Crystal record: Sr2YScPd4Zn4 (C2/m)

This crystal was derived from SrYAu2Zn2 (P-3m1) by replacing 50% of the Y by Sc in an ordered pattern, then replacing Au by Pd.

r2SCAN: meta-GGA DFT, gave the structure
HSE06: hybrid DFT, relaxed for itself
PBEsol: plane-wave DFT, relaxed for itself
PET-OMat-S: machine-learned potential, relaxed for itself

Computing times, on virtual CPUs of a shared AMD EPYC server
Method | k-points | One run
r2SCAN | 7×5×7 | 99 s on 2 CPUs
PBEsol | 7×5×7 | 95 s on 1 CPU
r2SCAN+rVV10+SOC | 7×5×7 | 3 min on 8 CPUs
HSE06 | 7×5×7 | 85 s on 12 CPUs
HISS | 7×5×7 | 1.7 min on 12 CPUs
PET-OMat-S | n/a | under 1 s on 1 CPU
One run is the wall time to compute the 12-atom cell from scratch, at fixed geometry with those k-points, plus any analysis of its bands, orbitals and charges, which differs between methods.

HSE06 tends to make a metal's bands too wide and its moments too large, so a GGA is often nearer to measurement. The density of states is a broadened average over interpolated bands, and can be 20% or more from the value at the Fermi level itself.

The crystal is monoclinic (C2/m). Its primitive cell in POSCAR format:
Sr2YScPd4Zn4
1.0
-4.4441 0 0
0 7.6743 -0.0078
2.222 -3.8297 -7.5444
Zn Sr Sc Y Pd
4 2 1 1 4
Direct
0.648 0.9772 0.296
0.1518 0.4889 0.3037
0.3482 0.0111 0.6963
0.852 0.5228 0.704
0.9985 0.0006 0.997
0.5015 0.4994 0.003
0.75 0.75 0.5
0.25 0.25 0.5
0.847 0.1764 0.6939
0.3405 0.6777 0.6811
0.1595 0.8223 0.3189
0.653 0.3236 0.3061

At 0 K, PBEsol finds no imaginary vibration at the zone centre.

Property | r2SCAN | HSE06 | PBEsol | PET-OMat-S
Formation energy (eV/atom) | −0.647 | −0.698 | −0.597 | −0.637
Volume per atom (Å³) | 21.45 | 21.97 | 20.82 | 21.92
Bulk modulus (GPa) | n/a | n/a | 64 | 57
Density of states within 0.4 eV of E_F (states/eV per atom) | 0.58 | 0.51 | 0.60 | n/a
Shear modulus (GPa) | n/a | n/a | 19 | 20
Debye temperature from elasticity (K) | n/a | n/a | 207 | 213

It has no band gap in r2SCAN. It has none in HSE06 or HISS either.